Relaxed structures: SrPd2GaSi

Films of SrPd2GaSi with (100) faces were cut to different thicknesses. Each has the bulk's composition, and bare surfaces. Indices refer to the conventional cell of the ordered crystal (P4/nmm). The in-plane lattice was held at the bulk's, and all atoms relaxed.

The (100) surface of SrPd2GaSi (P4/nmm), 4.3 Å film, relaxed in r2SCAN:
10
Lattice="4.3559 0 0 0 10.0977 0 0 0 15.1494" pbc="T T F"
Sr 0 7.759 6.388
Si 0 1.127 6.454
Pd 0 3.512 6.641
Pd 2.178 0.21 6.705
Ga 2.178 4.865 6.662
Pd 0 9.888 8.445
Ga 0 5.232 8.487
Pd 2.178 6.585 8.508
Si 2.178 8.971 8.695
Sr 2.178 2.338 8.761

The (100) surface of SrPd2GaSi (P4/nmm), 4.3 Å film, relaxed in PBEsol:
10
Lattice="4.3005 0 0 0 10.1172 0 0 0 15.1494" pbc="T T F"
Sr 0 7.787 6.421
Si 0 1.14 6.45
Pd 2.15 0.197 6.705
Pd 0 3.505 6.67
Ga 2.15 4.861 6.66
Pd 0 9.92 8.444
Ga 0 5.256 8.49
Pd 2.15 6.612 8.479
Sr 2.15 2.33 8.729
Si 2.15 8.977 8.699

The (100) surface of SrPd2GaSi (P4/nmm), 6.4 Å film, relaxed in r2SCAN:
15
Lattice="4.3559 0 0 0 10.0977 0 0 0 17.2989" pbc="T T F"
Si 0 1.113 6.449
Sr 0 7.678 6.414
Pd 0 3.567 6.522
Ga 2.178 4.993 6.59
Pd 2.178 0.142 6.716
Sr 2.178 2.492 8.649
Ga 0 5.019 8.649
Pd 2.178 6.52 8.649
Si 2.178 8.891 8.649
Pd 0 10.05 8.649
Pd 2.178 0.142 10.583
Ga 2.178 4.993 10.709
Si 0 1.113 10.849
Pd 0 3.567 10.776
Sr 0 7.678 10.884

The (100) surface of SrPd2GaSi (P4/nmm), 6.4 Å film, relaxed in PBEsol:
15
Lattice="4.3005 0 0 0 10.1172 0 0 0 17.2989" pbc="T T F"
Si 0 1.137 6.467
Pd 0 3.565 6.531
Sr 0 7.699 6.465
Ga 2.15 4.986 6.596
Pd 2.15 0.145 6.732
Sr 2.15 2.501 8.649
Ga 0 5.025 8.649
Pd 2.15 6.527 8.649
Si 2.15 8.895 8.649
Pd 0 10.075 8.649
Pd 2.15 0.145 10.567
Ga 2.15 4.986 10.703
Si 0 1.137 10.832
Pd 0 3.565 10.768
Sr 0 7.699 10.834

The (100) surface of SrPd2GaSi (P4/nmm), 8.6 Å film, relaxed in r2SCAN:
20
Lattice="4.3559 0 0 0 10.0977 0 0 0 19.4483" pbc="T T F"
Si 0 1.122 6.41
Sr 0 7.739 6.381
Pd 0 3.547 6.534
Ga 2.178 4.935 6.537
Pd 2.178 0.172 6.702
Pd 0 0.011 8.646
Ga 0 5.082 8.597
Pd 2.178 6.5 8.569
Si 2.178 8.919 8.638
Sr 2.178 2.52 8.691
Si 0 1.179 10.81
Sr 0 7.578 10.757
Pd 2.178 10.086 10.802
Pd 0 3.597 10.879
Ga 2.178 5.015 10.852
Pd 0 9.926 12.746
Ga 0 5.163 12.911
Pd 2.178 6.551 12.914
Si 2.178 8.975 13.038
Sr 2.178 2.358 13.068

The (100) surface of SrPd2GaSi (P4/nmm), 8.6 Å film, relaxed in PBEsol:
20
Lattice="4.3005 0 0 0 10.1172 0 0 0 19.4483" pbc="T T F"
Si 0 1.155 6.472
Pd 0 3.562 6.546
Ga 2.15 4.937 6.538
Sr 0 7.749 6.455
Pd 2.15 0.162 6.761
Ga 0 5.067 8.635
Pd 2.15 6.494 8.571
Pd 0 0 8.672
Sr 2.15 2.534 8.684
Si 2.15 8.893 8.67
Pd 2.15 0 10.776
Si 0 1.224 10.778
Ga 2.15 5.05 10.813
Sr 0 7.584 10.764
Pd 0 3.623 10.878
Pd 0 9.955 12.687
Ga 0 5.18 12.91
Pd 2.15 6.555 12.902
Sr 2.15 2.369 12.993
Si 2.15 8.962 12.976
